Relaxed structures: CsAgS3

In CsAgS3, a fraction x of the Cs atoms was replaced by Rb. Every composition used one cell of 10 atoms with 2 of these sites, and the atoms and the lattice relaxed.

CsAgS3 (C2/c), relaxed in LDA (SIESTA):
{"group": "C2/c", "cell": {"a": 6.042, "b": 12.387, "c": 7.322, "beta": 114.19}, "sites": [["Ag", "4e", 0, 0.4487, 0.75], ["Cs", "4e", 0, 0.1546, 0.75], ["S", "4e", 0, 0.1913, 0.25], ["S", "8f", 0.2164, 0.4083, 0.5517]]}

CsRbAg2S6 (C2), relaxed in PBEsol (VASP):
{"group": "C2", "cell": {"a": 6.097, "b": 12.566, "c": 7.407, "beta": 111.66}, "sites": [["Ag", "2a", 0, 0.5519, 0], ["Ag", "2b", 0, 0.4466, 0.5], ["Cs", "2a", 0, 0.8414, 0], ["Rb", "2b", 0, 0.1514, 0.5], ["S", "2a", 0, 0.1827, 0], ["S", "2b", 0, 0.819, 0.5], ["S", "4c", 0.2306, 0.5866, 0.8106], ["S", "4c", 0.2315, 0.4169, 0.3126]]}

CsRbAg2S6 (C2), relaxed in r2SCAN (VASP):
{"group": "C2", "cell": {"a": 6.172, "b": 12.965, "c": 7.524, "beta": 111.28}, "sites": [["Ag", "2a", 0, 0.5559, 0], ["Ag", "2b", 0, 0.4425, 0.5], ["Cs", "2a", 0, 0.8419, 0], ["Rb", "2b", 0, 0.1497, 0.5], ["S", "2a", 0, 0.1799, 0], ["S", "2b", 0, 0.8223, 0.5], ["S", "4c", 0.2363, 0.5874, 0.8156], ["S", "4c", 0.2371, 0.4165, 0.318]]}

CsRbAg2S6 (C2), relaxed in LDA (SIESTA):
{"group": "C2", "cell": {"a": 6.046, "b": 12.046, "c": 7.281, "beta": 112.44}, "sites": [["Ag", "2a", 0, 0.5511, 0], ["Ag", "2b", 0, 0.4468, 0.5], ["Cs", "2a", 0, 0.8441, 0], ["Rb", "2b", 0, 0.1508, 0.5], ["S", "2a", 0, 0.1941, 0], ["S", "2b", 0, 0.8066, 0.5], ["S", "4c", 0.2242, 0.5922, 0.8016], ["S", "4c", 0.2254, 0.411, 0.3044]]}

RbAgS3 (C2/c), relaxed in PBEsol (VASP):
{"group": "C2/c", "cell": {"a": 6.121, "b": 12.051, "c": 7.373, "beta": 109.08}, "sites": [["Ag", "4e", 0, 0.4495, 0.75], ["Rb", "4e", 0, 0.1572, 0.75], ["S", "4e", 0, 0.1839, 0.25], ["S", "8f", 0.2414, 0.4172, 0.5642]]}

RbAgS3 (C2/c), relaxed in r2SCAN (VASP):
{"group": "C2/c", "cell": {"a": 6.227, "b": 12.313, "c": 7.465, "beta": 107.99}, "sites": [["Ag", "4e", 0, 0.4462, 0.75], ["Rb", "4e", 0, 0.1577, 0.75], ["S", "4e", 0, 0.1807, 0.25], ["S", "8f", 0.2495, 0.4173, 0.5705]]}

RbAgS3 (C2/c), relaxed in LDA (SIESTA):
{"group": "C2/c", "cell": {"a": 6.047, "b": 11.582, "c": 7.265, "beta": 109.97}, "sites": [["Ag", "4e", 0, 0.4501, 0.75], ["Rb", "4e", 0, 0.1551, 0.75], ["S", "4e", 0, 0.1964, 0.25], ["S", "8f", 0.2356, 0.4117, 0.5558]]}
